Relaxed structures: TiNi2Te3

In TiNi2Te3, a fraction x of the Ti atoms was replaced by Zr. Every composition used one cell of 12 atoms with 2 of these sites, and the atoms and the lattice relaxed.

TiNi2Te3 (P21/m), relaxed in rev-vdW-DF2 (VASP):
{"group": "P2_1/m", "cell": {"a": 7.309, "b": 3.785, "c": 10.064, "beta": 106.58}, "sites": [["Ni", "2e", 0.0443, 0.75, 0.4323], ["Ni", "2e", 0.4059, 0.25, 0.913], ["Te", "2e", 0.0406, 0.25, 0.8337], ["Te", "2e", 0.2805, 0.25, 0.5051], ["Te", "2e", 0.4239, 0.25, 0.1686], ["Ti", "2e", 0.1967, 0.75, 0.7013]]}

TiNi2Te3 (P21/m), relaxed in BEEF-vdW (VASP):
{"group": "P2_1/m", "cell": {"a": 7.556, "b": 3.832, "c": 10.335, "beta": 107.84}, "sites": [["Ni", "2e", 0.0424, 0.75, 0.4337], ["Ni", "2e", 0.4062, 0.25, 0.9131], ["Te", "2e", 0.0471, 0.25, 0.8289], ["Te", "2e", 0.2738, 0.25, 0.5084], ["Te", "2e", 0.4315, 0.25, 0.167], ["Ti", "2e", 0.1967, 0.75, 0.701]]}

ZrTiNi4Te6 (Pm), relaxed in rev-vdW-DF2 (VASP):
{"group": "Pm", "cell": {"a": 7.337, "b": 3.84, "c": 10.156, "beta": 105.7}, "sites": [["Ni", "1a", 0.4115, 0, 0.9127], ["Ni", "1a", 0.9485, 0, 0.5671], ["Ni", "1b", 0.0347, 0.5, 0.4281], ["Ni", "1b", 0.593, 0.5, 0.0884], ["Te", "1a", 0.0379, 0, 0.8383], ["Te", "1a", 0.269, 0, 0.4895], ["Te", "1a", 0.428, 0, 0.168], ["Te", "1b", 0.5956, 0.5, 0.8421], ["Te", "1b", 0.7176, 0.5, 0.4959], ["Te", "1b", 0.9545, 0.5, 0.167], ["Ti", "1a", 0.8034, 0, 0.3013], ["Zr", "1b", 0.2062, 0.5, 0.7015]]}

ZrTiNi4Te6 (Pm), relaxed in BEEF-vdW (VASP):
{"group": "Pm", "cell": {"a": 7.584, "b": 3.891, "c": 10.449, "beta": 107.27}, "sites": [["Ni", "1a", 0.4122, 0, 0.9134], ["Ni", "1a", 0.9505, 0, 0.5647], ["Ni", "1b", 0.0335, 0.5, 0.4298], ["Ni", "1b", 0.5917, 0.5, 0.0878], ["Te", "1a", 0.0442, 0, 0.8328], ["Te", "1a", 0.2634, 0, 0.4944], ["Te", "1a", 0.4355, 0, 0.1669], ["Te", "1b", 0.5876, 0.5, 0.8438], ["Te", "1b", 0.7245, 0.5, 0.4918], ["Te", "1b", 0.9479, 0.5, 0.172], ["Ti", "1a", 0.8039, 0, 0.3011], ["Zr", "1b", 0.205, 0.5, 0.7015]]}

ZrNi2Te3 (P21/m), relaxed in rev-vdW-DF2 (VASP):
{"group": "P2_1/m", "cell": {"a": 7.333, "b": 3.884, "c": 10.218, "beta": 103.99}, "sites": [["Ni", "2e", 0.0423, 0.75, 0.428], ["Ni", "2e", 0.4089, 0.25, 0.9088], ["Te", "2e", 0.0412, 0.25, 0.837], ["Te", "2e", 0.2717, 0.25, 0.4865], ["Te", "2e", 0.4069, 0.25, 0.1558], ["Zr", "2e", 0.2092, 0.75, 0.6979]]}

ZrNi2Te3 (P21/m), relaxed in BEEF-vdW (VASP):
{"group": "P2_1/m", "cell": {"a": 7.603, "b": 3.941, "c": 10.493, "beta": 105.95}, "sites": [["Ni", "2e", 0.0406, 0.75, 0.4302], ["Ni", "2e", 0.4107, 0.25, 0.9106], ["Te", "2e", 0.0481, 0.25, 0.8328], ["Te", "2e", 0.2647, 0.25, 0.4927], ["Te", "2e", 0.4165, 0.25, 0.1561], ["Zr", "2e", 0.2057, 0.75, 0.6991]]}
